Relaxed structures: LiBa5Nb4O15

In LiBa5Nb4O15, one Nb atom in 4 (3-fold site) was replaced by Sb, Ta or W. All runs used one cell of 25 atoms, in which the atoms and the lattice relaxed.

LiBa5Nb4O15 (R-3m), relaxed in r2SCAN:
{"group": "R-3m", "cell": {"a": 5.804, "c": 35.745}, "sites": [["Ba", "3b", 0, 0, 0.5], ["Ba", "6c", 0, 0, 0.0967], ["Ba", "6c", 0, 0, 0.3022], ["Li", "3a", 0, 0, 0], ["Nb", "6c", 0, 0, 0.1998], ["Nb", "6c", 0, 0, 0.3979], ["O", "9d", 0, 0.5, 0.5], ["O", "18h", 0.0036, 0.5018, 0.8977], ["O", "18h", 0.0141, 0.5071, 0.2965]]}

LiBa5Nb4O15 (R-3m), relaxed in PBEsol:
{"group": "R-3m", "cell": {"a": 5.762, "c": 35.495}, "sites": [["Ba", "3b", 0, 0, 0.5], ["Ba", "6c", 0, 0, 0.0963], ["Ba", "6c", 0, 0, 0.3025], ["Li", "3a", 0, 0, 0], ["Nb", "6c", 0, 0, 0.1998], ["Nb", "6c", 0, 0, 0.3979], ["O", "9d", 0, 0.5, 0.5], ["O", "18h", 0.0024, 0.5012, 0.8978], ["O", "18h", 0.0118, 0.5059, 0.2967]]}

Sb substituting for Nb (3-fold site) in LiBa5Nb4O15 (R-3m), 1 in 4, relaxed in r2SCAN:
25
Lattice="5.8008 0 0 -2.9004 -5.0236 0 0 3.3491 -11.9279" pbc="T T T"
Li 2.9 -1.675 -11.843
Ba 0 0 -10.807
O 2.9 0.055 -10.608
O 1.498 2.484 -10.608
O 4.303 2.484 -10.608
Sb 2.9 1.675 -9.544
Ba 2.9 -1.675 -8.527
O 0 -1.693 -8.285
O 1.466 0.847 -8.285
O 4.335 0.847 -8.285
Nb 0 0 -7.111
O -1.434 -0.828 -5.99
O 1.434 -0.828 -5.99
O 0 1.656 -5.99
Ba 0 -3.349 -5.949
Nb 2.9 -1.675 -4.772
O -1.466 -2.503 -3.692
O 1.466 -2.503 -3.692
O 2.9 -0.018 -3.692
Ba 0 0 -3.432
Nb 0 -3.349 -2.309
O -1.39 -4.152 -1.341
O 1.39 -4.152 -1.341
O 0 -1.744 -1.341
Ba 2.9 -1.675 -1.02

Sb substituting for Nb (3-fold site) in LiBa5Nb4O15 (R-3m), 1 in 4, relaxed in PBEsol:
25
Lattice="5.7642 0 0 -2.8821 -4.992 0 0 3.328 -11.8489" pbc="T T T"
Li 2.882 -1.664 -11.816
Ba 0 0 -10.75
O 2.882 0.039 -10.552
O 1.475 2.476 -10.552
O 4.289 2.476 -10.552
Sb 2.882 1.664 -9.491
Ba 2.882 -1.664 -8.482
O 0 -1.677 -8.222
O 1.452 0.839 -8.222
O 4.312 0.839 -8.222
Nb 0 0 -7.063
Ba 0 -3.328 -5.901
O -1.428 -0.824 -5.941
O 1.428 -0.824 -5.941
O 0 1.649 -5.941
Nb 2.882 -1.664 -4.741
O -1.45 -2.491 -3.657
O 1.45 -2.491 -3.657
O 2.882 -0.01 -3.657
Ba 0 0 -3.398
Nb 0 -3.328 -2.296
O -1.391 -4.131 -1.321
O 1.391 -4.131 -1.321
O 0 -1.722 -1.321
Ba 2.882 -1.664 -1.019

Ta substituting for Nb (3-fold site) in LiBa5Nb4O15 (R-3m), 1 in 4, relaxed in r2SCAN:
25
Lattice="5.8025 0 0 -2.9013 -5.0251 0 0 3.3501 -11.9195" pbc="T T T"
Li 2.901 -1.675 -11.885
Ba 0 0 -10.814
O 2.901 0.071 -10.598
O 1.513 2.477 -10.598
O 4.29 2.477 -10.598
Ta 2.901 1.675 -9.594
Ba 2.901 -1.675 -8.469
O 0 -1.668 -8.267
O 1.444 0.834 -8.267
O 4.358 0.834 -8.267
Nb 0 0 -7.137
Ba 0 -3.35 -5.953
O -1.447 -0.836 -5.968
O 1.447 -0.836 -5.968
O 0 1.671 -5.968
Nb 2.901 -1.675 -4.777
O -1.467 -2.503 -3.665
O 1.467 -2.503 -3.665
O 2.901 -0.018 -3.665
Ba 0 0 -3.45
Nb 0 -3.35 -2.311
O -1.389 -4.152 -1.323
O 1.389 -4.152 -1.323
O 0 -1.746 -1.323
Ba 2.901 -1.675 -1.1

Ta substituting for Nb (3-fold site) in LiBa5Nb4O15 (R-3m), 1 in 4, relaxed in PBEsol:
25
Lattice="5.762 0 0 -2.881 -4.99 0 0 3.3267 -11.8377" pbc="T T T"
Li 2.881 -1.663 -11.813
Ba 0 0 -10.751
O 2.881 0.058 -10.537
O 1.491 2.466 -10.537
O 4.271 2.466 -10.537
Ta 2.881 1.663 -9.53
Ba 2.881 -1.663 -8.426
O 0 -1.659 -8.211
O 1.437 0.83 -8.211
O 4.325 0.83 -8.211
Nb 0 0 -7.087
Ba 0 -3.327 -5.91
O -1.438 -0.83 -5.925
O 1.438 -0.83 -5.925
O 0 1.661 -5.925
Nb 2.881 -1.663 -4.745
O -1.451 -2.489 -3.635
O 1.451 -2.489 -3.635
O 2.881 -0.012 -3.635
Ba 0 0 -3.412
Nb 0 -3.327 -2.296
O -1.389 -4.129 -1.304
O 1.389 -4.129 -1.304
O 0 -1.723 -1.304
Ba 2.881 -1.663 -1.086

W substituting for Nb (3-fold site) in LiBa5Nb4O15 (R-3m), 1 in 4, relaxed in r2SCAN:
25
Lattice="5.7857 0 0 -2.8929 -5.0106 0 0 3.3404 -11.8628" pbc="T T T"
Ba 0 0 -10.755
O 2.893 0.105 -10.523
O 1.538 2.453 -10.523
O 4.248 2.453 -10.523
W 2.893 1.67 -9.494
Ba 2.893 -1.67 -8.414
O 0 -1.698 -8.276
O 1.47 0.849 -8.276
O 4.316 0.849 -8.276
Nb 0 0 -7.102
O -1.449 -0.837 -5.953
O 1.449 -0.837 -5.953
O 0 1.673 -5.953
Ba 0 -3.34 -5.911
Nb 2.893 -1.67 -4.774
O -1.456 -2.5 -3.628
O 1.456 -2.5 -3.628
O 2.893 -0.011 -3.628
Ba 0 0 -3.436
Nb 0 -3.34 -2.298
O -1.389 -4.142 -1.286
O 1.389 -4.142 -1.286
O 0 -1.737 -1.286
Ba 2.893 -1.67 -1.096
Li 0 0 -0.077

W substituting for Nb (3-fold site) in LiBa5Nb4O15 (R-3m), 1 in 4, relaxed in PBEsol:
25
Lattice="5.7454 0 0 -2.8727 -4.9757 0 0 3.3171 -11.7813" pbc="T T T"
Ba 0 0 -10.694
O 2.873 0.091 -10.464
O 1.516 2.442 -10.464
O 4.23 2.442 -10.464
W 2.873 1.659 -9.432
Ba 2.873 -1.659 -8.365
O 0 -1.685 -8.22
O 1.46 0.843 -8.22
O 4.286 0.843 -8.22
Nb 0 0 -7.055
Ba 0 -3.317 -5.867
O -1.439 -0.831 -5.914
O 1.439 -0.831 -5.914
O 0 1.662 -5.914
Nb 2.873 -1.659 -4.742
O -1.442 -2.485 -3.601
O 1.442 -2.485 -3.601
O 2.873 -0.006 -3.601
Ba 0 0 -3.394
Nb 0 -3.317 -2.283
O -1.387 -4.118 -1.267
O 1.387 -4.118 -1.267
O 0 -1.715 -1.267
Ba 2.873 -1.659 -1.084
Li 0 0 -0.057
